Computed properties of GaAsNP (R3m)

GaAsNP was built from GaAlNSb (R3m; itself made from GaN by substitution) by replacing Sb by P, then replacing Al by As.

VASP relaxed the cell in r2SCAN, with PBE PAW potentials (N, P, Ga_d, As), a 520 eV cutoff, Gaussian smearing of 0.1 eV. That geometry also served for TPSS (VASP). A copy was also relaxed with PBEsol (VASP) and the machine-learned potential PET-MAD-S 1.6.

Computing times, on virtual CPUs of a shared Intel Xeon server
Method | k-points | One run
r2SCAN (VASP) | 12×12×12 | 5.5 min on 1 CPU
PBEsol (VASP) | 12×12×12 | 1.7 min on 1 CPU
TPSS (VASP) | 12×12×12 | 3.7 min on 2 CPUs
PET-MAD-S 1.6 | n/a | under 1 s on 1 CPU
One run is the wall time to compute the 4-atom cell from scratch, at fixed geometry with those k-points, plus any analysis of its bands, orbitals and charges, which differs between methods.

The cell's proportions changed by 54% as it relaxed. The formation energy's elemental references include orthorhombic P.

data_GaAsNP
_symmetry_space_group_name_H-M 'R3m'
_symmetry_Int_Tables_number 160
_cell_length_a 3.281
_cell_length_b 3.281
_cell_length_c 25.856
_cell_angle_alpha 90
_cell_angle_beta 90
_cell_angle_gamma 120
loop_
_atom_site_label
_atom_site_fract_x
_atom_site_fract_y
_atom_site_fract_z
N1 0 0 0.1536
As1 0 0 0.9964
Ga1 0 0 0.4885
P1 0 0 0.6115

At 0 K, r2SCAN finds no imaginary vibration at the zone centre, though local-orbital LDA in the program CP2K finds almost no stiffness against one strain.

Property | Method and value
Band gap (eV) | r2SCAN gives 1.68, PBEsol gives 1.14, TPSS gives 1.44
Formation energy (eV/atom) | r2SCAN gives −0.049, PBEsol gives −0.015, PET-MAD-S 1.6 gives −0.068
Volume per atom (Å³) | r2SCAN gives 20.09, PBEsol gives 19.20, PET-MAD-S 1.6 gives 19.34
Highest phonon at Γ (cm⁻¹) | r2SCAN gives 639, PBEsol gives 632, PET-MAD-S 1.6 gives 653

In r2SCAN the valence edge is mainly P p and As p; the conduction edge is mainly P p and As p.